Relaxed structures: MoPt

Films of MoPt with (001) faces were cut to different thicknesses. Each has the bulk's composition, and bare surfaces. Indices refer to the conventional cell of the ordered crystal (Pmma). On the hexagonal axes of the simpler crystal in which Mo and Pt aren't told apart, (001) is of the type {10-10}. The in-plane lattice was held at the bulk's, and all atoms relaxed.

MoPt (Pmma), relaxed in LDA (VASP):
{"group": "Pmma", "cell": {"a": 4.437, "b": 2.708, "c": 4.895}, "sites": [["Mo", "2e", 0.25, 0, 0.1636], ["Pt", "2f", 0.25, 0.5, 0.6641]]}

The (001) surface of MoPt (Pmma), 4.9 Å film, relaxed in LDA (VASP):
4
Lattice="4.437 0 0 0 2.7077 0 0 0 16.2882" pbc="T T F"
Pt 1.109 1.354 6.661
Mo 3.328 0 7.317
Mo 1.109 0 8.971
Pt 3.328 1.354 9.627

The (001) surface of MoPt (Pmma), 9.8 Å film, relaxed in LDA (VASP):
8
Lattice="4.437 0 0 0 2.7077 0 0 0 21.1831" pbc="T T F"
Pt 1.109 1.354 6.655
Mo 3.328 0 7.301
Mo 1.109 0 8.946
Pt 3.328 1.354 9.78
Pt 1.109 1.354 11.403
Mo 3.328 0 12.237
Mo 1.109 0 13.882
Pt 3.328 1.354 14.528

The (001) surface of MoPt (Pmma), 14.7 Å film, relaxed in LDA (VASP):
12
Lattice="4.437 0 0 0 2.7077 0 0 0 26.0781" pbc="T T F"
Pt 1.109 1.354 6.651
Mo 3.328 0 7.299
Mo 1.109 0 8.938
Pt 3.328 1.354 9.79
Pt 1.109 1.354 11.403
Mo 3.328 0 12.233
Mo 1.109 0 13.845
Pt 3.328 1.354 14.675
Pt 1.109 1.354 16.288
Mo 3.328 0 17.14
Mo 1.109 0 18.779
Pt 3.328 1.354 19.427

The (001) surface of MoPt (Pmma), 19.6 Å film, relaxed in LDA (VASP):
16
Lattice="4.437 0 0 0 2.7077 0 0 0 30.973" pbc="T T F"
Pt 1.109 1.354 6.652
Mo 3.328 0 7.303
Mo 1.109 0 8.941
Pt 3.328 1.354 9.791
Pt 1.109 1.354 11.405
Mo 3.328 0 12.234
Mo 1.109 0 13.841
Pt 3.328 1.354 14.683
Pt 1.109 1.354 16.29
Mo 3.328 0 17.132
Mo 1.109 0 18.739
Pt 3.328 1.354 19.568
Pt 1.109 1.354 21.182
Mo 3.328 0 22.032
Mo 1.109 0 23.67
Pt 3.328 1.354 24.321
